Relaxed structures: Ni3S2

Biaxial strain was applied to Ni3S2 in the (11-20) plane. Positive strain is tensile. The atoms and the rest of the lattice relaxed, so that the only stress is the imposed one.

Ni3S2 (R32), +1.2% biaxial strain in the (11-20) plane, relaxed in PBE (VASP):
{"group": "C2", "cell": {"a": 5.86, "b": 5.664, "c": 4.12, "beta": 90.91}, "sites": [["Ni", "2b", 0, 0.2416, 0.5], ["Ni", "4c", 0.1273, 0.6279, 0.7558], ["S", "4c", 0.2418, 0.5013, 0.2556]]}

Ni3S2 (R32), +1.2% biaxial strain in the (11-20) plane, relaxed in LDA (CP2K):
{"group": "C2", "cell": {"a": 5.682, "b": 5.519, "c": 4.006, "beta": 90.48}, "sites": [["Ni", "2b", 0, 0.2427, 0.5], ["Ni", "4c", 0.1267, 0.6271, 0.7548], ["S", "4c", 0.2467, 0.5016, 0.2506]]}

Ni3S2 (R32), +2.4% biaxial strain in the (11-20) plane, relaxed in PBE (VASP):
{"group": "C2", "cell": {"a": 5.929, "b": 5.604, "c": 4.169, "beta": 90.91}, "sites": [["Ni", "2b", 0, 0.2389, 0.5], ["Ni", "4c", 0.1265, 0.628, 0.7558], ["S", "4c", 0.2386, 0.5025, 0.2561]]}

Ni3S2 (R32), +2.4% biaxial strain in the (11-20) plane, relaxed in LDA (CP2K):
{"group": "C2", "cell": {"a": 5.749, "b": 5.457, "c": 4.053, "beta": 90.48}, "sites": [["Ni", "2b", 0, 0.24, 0.5], ["Ni", "4c", 0.126, 0.6269, 0.755], ["S", "4c", 0.2435, 0.5031, 0.2509]]}

Ni3S2 (R32), +3.6% biaxial strain in the (11-20) plane, relaxed in PBE (VASP):
{"group": "C2", "cell": {"a": 5.999, "b": 5.542, "c": 4.218, "beta": 90.91}, "sites": [["Ni", "2b", 0, 0.2361, 0.5], ["Ni", "4c", 0.1258, 0.6282, 0.7558], ["S", "4c", 0.2356, 0.5037, 0.2566]]}

Ni3S2 (R32), +3.6% biaxial strain in the (11-20) plane, relaxed in LDA (CP2K):
{"group": "C2", "cell": {"a": 5.816, "b": 5.394, "c": 4.101, "beta": 90.48}, "sites": [["Ni", "2b", 0, 0.2373, 0.5], ["Ni", "4c", 0.1252, 0.6268, 0.7551], ["S", "4c", 0.2406, 0.5046, 0.2513]]}

Ni3S2 (R32), +3.6% biaxial strain in the (11-20) plane, other dimensions held, relaxed in PBE (VASP):
{"group": "C2", "cell": {"a": 5.999, "b": 5.725, "c": 4.218, "beta": 90.91}, "sites": [["Ni", "2b", 0, 0.2405, 0.5], ["Ni", "4c", 0.1269, 0.6283, 0.7558], ["S", "4c", 0.236, 0.5015, 0.2604]]}

Ni3S2 (R32), +3.6% biaxial strain in the (11-20) plane, other dimensions held, relaxed in LDA (CP2K):
{"group": "C2", "cell": {"a": 5.816, "b": 5.581, "c": 4.101, "beta": 90.48}, "sites": [["Ni", "2b", 0, 0.2414, 0.5], ["Ni", "4c", 0.1265, 0.6274, 0.7552], ["S", "4c", 0.2411, 0.5019, 0.2553]]}
